Crystal record: Ba6S5Te (C2/m)

Ba6S5Te was built from Pb6S5Te (C2/m) by replacing Pb by Ba.

Method
r2SCAN: meta-GGA DFT (our DFT code), gave the structure
HSE06: hybrid DFT (VASP), at the r2SCAN geometry
PBEsol: plane-wave DFT (our DFT code), relaxed for itself

Computing times, on virtual CPUs of a shared AMD EPYC server
Method | k-points | One run
r2SCAN (our DFT code) | 4×4×4 | 80 s on 1 CPU
r2SCAN (VASP) | 4×4×4 | not given
PBEsol (our DFT code) | 4×4×4 | 51 s on 1 CPU
SCAN (VASP) | 4×4×4 | not given
r2SCAN-L (VASP) | 4×4×4 | not given
M05-2X (VASP) | 2×2×2 | not given
HSE06 (VASP) | 2×2×2 | not given
One run is the wall time to compute the 12-atom cell from scratch, at fixed geometry with those k-points, plus any analysis of its bands, orbitals and charges, which differs between methods. Semilocal runs correct the energies, forces and stresses of HSE06 (VASP) for a coarse k-mesh, and a single run's time leaves them out.

Spin-orbit coupling is left out of the properties listed below, though the crystal holds Te. The formation energy's elemental references include the S8 molecule. The HSE06 k-mesh is coarse, which can put its gap about 0.1 eV off.

Properties
Property | r2SCAN | HSE06 | PBEsol
Band gap (eV) | 2.33 | 2.83 | 1.79
Formation energy (eV/atom) | −2.367 | n/a | −2.074
Volume per atom (Å³) | 34.90 | n/a | 33.34
Mean static permittivity | n/a | n/a | 15.8
Bulk modulus (GPa) | n/a | n/a | 43
Harmonic-mean hole mass (m_e) | 0.74 | n/a | 0.65

In r2SCAN the gap is indirect; the valence edge is mainly Te p and S p; the conduction edge is mainly Ba d. M05-2X typically makes a semiconductor's gap 2.1 eV too wide. The hybrid M05-2X in the program VASP disagrees on the band gap, giving 4.90 eV.

Stability
At 0 K, PBEsol finds no imaginary vibration at the zone centre.

Structure
The crystal is monoclinic (C2/m). Its primitive cell in POSCAR format:
Ba6S5Te
1.0
4.0053 -6.9342 0.0068
4.0053 6.9342 0.0068
-2.6891 0 7.5345
S Te Ba
5 1 6
Direct
0.5 0.5 0.5
0.667 0.333 0
0.333 0.667 0
0.8354 0.1646 0.5
0.1646 0.8354 0.5
0 0 0
0.2612 0.2612 0.7398
0.7388 0.7388 0.2602
0.9143 0.5652 0.7446
0.0857 0.4348 0.2554
0.4348 0.0857 0.2554
0.5652 0.9143 0.7446

Ba has 5 S at 3.13 to 3.31 and 1 Te at 3.40 to 3.41 Å.